Relaxed structures: ZrO2

Films of ZrO2 with (110) faces were cut to different thicknesses. Each has the bulk's composition, and bare surfaces. The in-plane lattice was held at the bulk's, and all atoms relaxed.

ZrO2 (I41/amd), relaxed in LDA (GPAW):
{"group": "I4_1/amd", "origin": 2, "cell": {"a": 3.95, "c": 10.544}, "sites": [["O", "8e", 0, 0.25, 0.0763], ["Zr", "4a", 0, 0.25, 0.875]]}

The (110) surface of ZrO2 (I41/amd), 4.2 Å film, relaxed in LDA (GPAW):
9
Lattice="5.9661 0.0062 0 -2.6203 4.9334 0 0 0 15.8093" pbc="T T F"
O 4.64 1.042 6.469
O -1.294 3.897 6.469
Zr 2.983 0.003 6.636
O 2.553 1.356 7.905
Zr -1.31 2.467 7.905
O 0.793 3.584 7.905
Zr 1.673 2.47 9.174
O -0.116 1.679 9.341
O 3.462 3.261 9.341

The (110) surface of ZrO2 (I41/amd), 5.6 Å film, relaxed in LDA (GPAW):
12
Lattice="5.9661 0.0062 0 -2.6203 4.9334 0 0 0 17.2139" pbc="T T F"
O 4.601 0.985 6.351
O -1.255 3.954 6.351
Zr 2.983 0.003 6.864
Zr -1.31 2.467 7.628
O 2.707 1.483 8.043
O 0.639 3.457 8.043
O -0.276 1.48 9.171
O 3.622 3.46 9.171
Zr 1.673 2.47 9.586
Zr 0 0 10.35
O 1.618 0.982 10.863
O 1.728 3.957 10.863

The (110) surface of ZrO2 (I41/amd), 7.0 Å film, relaxed in LDA (GPAW):
15
Lattice="5.9661 0.0062 0 -2.6203 4.9334 0 0 0 18.6186" pbc="T T F"
O 4.661 1.008 6.426
O -1.315 3.932 6.426
Zr 2.983 0.003 6.714
Zr -1.31 2.467 7.775
O 2.689 1.464 7.902
O 0.657 3.476 7.902
O -0.183 1.484 9.309
Zr 1.673 2.47 9.309
O 3.529 3.456 9.309
O 1.938 1.065 10.717
O 1.408 3.875 10.717
Zr 0 0 10.844
Zr 2.983 0.003 11.905
O 4.755 0.831 12.192
O -1.41 4.109 12.192
